Relaxed structures: Ge3Si3N8

In Ge3Si3N8, every Ge atom was replaced by Zr or Hf. Each began in the structure of Ge3Si3N8, and the atoms and the lattice relaxed within its symmetry.

Zr3Si3N8 (R3), relaxed in LDA (VASP):
{"group": "R3", "cell": {"a": 9.127, "c": 6.664}, "sites": [["N", "3a", 0, 0, 0.5739], ["N", "3a", 0, 0, 0.9762], ["N", "9b", 0.0225, 0.4455, 0.0363], ["N", "9b", 0.1339, 0.7894, 0.7762], ["Si", "9b", 0.0575, 0.2177, 0.6095], ["Zr", "9b", 0.0939, 0.5461, 0.728]]}

Hf3Si3N8 (R3), relaxed in LDA (VASP):
{"group": "R3", "cell": {"a": 9.073, "c": 6.628}, "sites": [["Hf", "9b", 0.094, 0.5474, 0.7282], ["N", "3a", 0, 0, 0.5739], ["N", "3a", 0, 0, 0.9795], ["N", "9b", 0.0238, 0.4455, 0.0338], ["N", "9b", 0.1323, 0.7882, 0.7778], ["Si", "9b", 0.0583, 0.2182, 0.6089]]}

Zr3Si3N8 (R3), held on the lattice of Ge3Si3N8, relaxed in LDA (VASP):
{"group": "R3", "cell": {"a": 9.323, "c": 5.724}, "sites": [["N", "3a", 0, 0, 0.4956], ["N", "3a", 0, 0, 0.9195], ["N", "9b", 0.1409, 0.3582, 0.8164], ["N", "9b", 0.1619, 0.8195, 0.3778], ["Si", "9b", 0.0323, 0.2073, 0.5996], ["Zr", "9b", 0.0564, 0.8409, 0.0679]]}
